Crystal record: Ni4TeSSe6 (Cm)

This crystal was modelled from Ni2TeSe3 (R-3m) by rearranging the Se and Te atoms into a pattern of space group C2/m, then replacing 50% of the Te by S in an ordered pattern.

We optimised the atoms and lattice with plane-wave r2SCAN+D3(BJ) in VASP, keeping the symmetry. For comparison we relaxed it with rev-vdW-DF2 (VASP).

Computing times, on virtual CPUs of a shared Intel Xeon server
Method | k-points | One run
r2SCAN+D3(BJ) (VASP) | 6×7×7 | not given
r2SCAN+D3(BJ) (GPAW) | 6×7×7 | 18 min on 8 CPUs
rev-vdW-DF2 (VASP) | 6×7×7 | not given
MS0 (VASP) | 6×7×7 | not given
PBEsol+DMFT (w2dynamics) | 6×6×6 | not given
One run is the wall time to compute the 12-atom cell from scratch, at fixed geometry with those k-points, plus any analysis of its bands, orbitals and charges, which differs between methods. DMFT's k-points and times are for primitive cells, which can have fewer atoms, and one run covers its bands and all the iterations of its loop.

The properties listed below are for a state with no moment on Ni. The formation energy's elemental references include the S8 molecule. The density of states is a broadened average over interpolated bands, and can be 20% or more from the value at the Fermi level itself.

The crystal is monoclinic (Cm). Its primitive cell in POSCAR format:
Ni4TeSSe6
1.0
4.3591 2.5167 6.0823
-2.6394 2.5798 4.8771
0.9145 -3.5757 4.8771
Ni Se S Te
4 6 1 1
Direct
0.9933 0.0045 0.0045
0.5073 0.5016 0.0001
0.992 0.5063 0.5063
0.5073 0.0001 0.5016
0.8326 0.2138 0.7089
0.1669 0.786 0.2906
0.8326 0.7089 0.2138
0.1669 0.2906 0.786
0.3347 0.7177 0.7177
0.6679 0.7999 0.7999
0.6658 0.2755 0.2755
0.3327 0.1951 0.1951

Property | Method and value
Formation energy (eV/atom) | r2SCAN+D3(BJ) gives −0.329, rev-vdW-DF2 gives −0.305
Volume per atom (Å³) | r2SCAN+D3(BJ) gives 18.13, rev-vdW-DF2 gives 18.25
Density of states within 0.4 eV of E_F (states/eV per atom) | r2SCAN+D3(BJ) gives 0.46, rev-vdW-DF2 gives 0.52

It has no band gap in r2SCAN+D3(BJ), and the states at the Fermi level are mainly Ni d and Se p. Dynamical mean-field theory (PBEsol+DMFT in w2dynamics; U = 8.5 eV and J = 0.93 eV on Ni d; a static U of 3 eV on S p and 3 eV on Se p and 2 eV on Te p) describes the paramagnet at 600 K. Such results depend on U and J, and some true Mott insulators stay metals. The paramagnet is a Fermi liquid. It has a mass enhancement of 1.2 and no large unscreened d moment.

Its r2SCAN+D3(BJ) energy of mixing from Ni2TeSe3 and Ni2SSe3 in the C2/m structure is +8 meV/atom.